Tetragonal Ni10PbSiAs2 from first principles

This crystal was modelled from Ni5GeAs (P4/mmm) by replacing Ge by Pb, then replacing 50% of the Pb by Si in an ordered pattern.

Method
The geometry is from r2SCAN (our DFT code, 500 eV cutoff) under symmetry constraints. Values from the hybrid HSE06 (our DFT code), PBEsol (our DFT code) and the hybrid HSEsol (our DFT code) follow a separate relaxation.

Computing times, on virtual CPUs of a shared AMD EPYC server
Method | k-points | One run
r2SCAN (our DFT code) | 6×6×6 | 74 s on 1 CPU
r2SCAN (VASP) | 6×6×6 | not given
PBEsol (our DFT code) | 6×6×6 | 39 s on 1 CPU
OFR2 (VASP) | 6×6×6 | not given
r2SCAN+rVV10 (our DFT code) | 6×6×6 | 57 s on 1 CPU
HSE06 (our DFT code) | 6×6×6 | 2.1 min on 8 CPUs
HSEsol (our DFT code) | 6×6×6 | 2.8 min on 8 CPUs
PBEsol+DMFT (w2dynamics) | 8×8×8 | not given
One run is the wall time to compute the 14-atom cell from scratch, at fixed geometry with those k-points, plus any analysis of its bands, orbitals and charges, which differs between methods. DMFT's k-points and times are for primitive cells, which can have fewer atoms, and one run covers its bands and all the iterations of its loop.

The properties listed below are for a state with no moment on Ni. HSE06 tends to make a metal's bands too wide and its moments too large, so a GGA is often nearer to measurement. HSEsol tends to make a metal's bands too wide and its moments too large, so a GGA is often nearer to measurement. HSEsol is HSE06's screened hybrid on PBEsol in place of PBE. The density of states is a broadened average over interpolated bands, and can be 20% or more from the value at the Fermi level itself. The k-mesh alone can make changes of about 3% in the density of states, so its trend here is hardly resolved.

Structure
The crystal is tetragonal, I4/mmm (No. 139), with a = 5.332 Å, c = 12.249 Å. Its sites are Ni 4c (0, 1/2, 0), 16m (0.233, 0.233, 0.1376); Si 2a (0, 0, 0); Pb 2b (0, 0, 1/2); As 4d (0, 1/2, 1/4).

Properties
Property | r2SCAN | HSE06 | PBEsol | HSEsol
Formation energy (eV/atom) | −0.159 | −0.207 | −0.206 | n/a
Volume per atom (Å³) | 12.44 | 12.33 | 12.31 | 11.96
Density of states within 0.4 eV of E_F (states/eV per atom) | 0.54 | 0.39 | 0.56 | 0.38

It has no band gap in r2SCAN, and the states at the Fermi level are mainly Ni d. It has none in HSE06 or HSEsol either. The machine-learned potential SevenNet-0 has no result, as it relaxes the crystal to another structure. Dynamical mean-field theory (PBEsol+DMFT in w2dynamics; U = 8.5 eV and J = 0.93 eV on Ni d; a static U of 2 eV on As p) describes the paramagnet at 600 K. Such results depend on U and J, and some true Mott insulators stay metals. The paramagnet is a Fermi liquid. It has a mass enhancement of 1.4 and no large unscreened d moment.

Stability
At 0 K, PBEsol finds it unstable against strain.